Relaxed structures: Hg2ZnTe3

A uniaxial stress strained Hg2ZnTe3 along [010]. Positive strain is tensile. Indices refer to the conventional cell of the ordered crystal (Imm2). On the cubic axes of the simpler crystal in which Zn and Hg aren't told apart, [010] is of the type <110>. The atoms and the rest of the lattice relaxed, so that the only stress is the imposed one.

Hg2ZnTe3 (Imm2), +1% uniaxial strain along [010], relaxed in PBE (VASP):
{"group": "Imm2", "cell": {"a": 4.59, "b": 13.898, "c": 6.465}, "sites": [["Hg", "4d", 0, 0.3367, 0.9984], ["Te", "2b", 0, 0.5, 0.7246], ["Te", "4d", 0, 0.1596, 0.765], ["Zn", "2a", 0, 0, 0.9986]]}

Hg2ZnTe3 (Imm2), +2% uniaxial strain along [010], relaxed in PBE (VASP):
{"group": "Imm2", "cell": {"a": 4.592, "b": 14.036, "c": 6.423}, "sites": [["Hg", "4d", 0, 0.3368, 0.0023], ["Te", "2b", 0, 0.5, 0.2749], ["Te", "4d", 0, 0.1597, 0.234], ["Zn", "2a", 0, 0, 0.0025]]}

Hg2ZnTe3 (Imm2), +3% uniaxial strain along [010], relaxed in PBE (VASP):
{"group": "Imm2", "cell": {"a": 4.594, "b": 14.174, "c": 6.38}, "sites": [["Hg", "4d", 0, 0.3369, 0.9971], ["Te", "2b", 0, 0.5, 0.7255], ["Te", "4d", 0, 0.1599, 0.7669], ["Zn", "2a", 0, 0, 0.9965]]}

Hg2ZnTe3 (Imm2), +3% uniaxial strain along [010], other dimensions held, relaxed in PBE (VASP):
{"group": "Imm2", "cell": {"a": 4.589, "b": 14.174, "c": 6.505}, "sites": [["Hg", "4d", 0, 0.3368, 0.0029], ["Te", "2b", 0, 0.5, 0.2739], ["Te", "4d", 0, 0.1597, 0.2335], ["Zn", "2a", 0, 0, 0.0032]]}
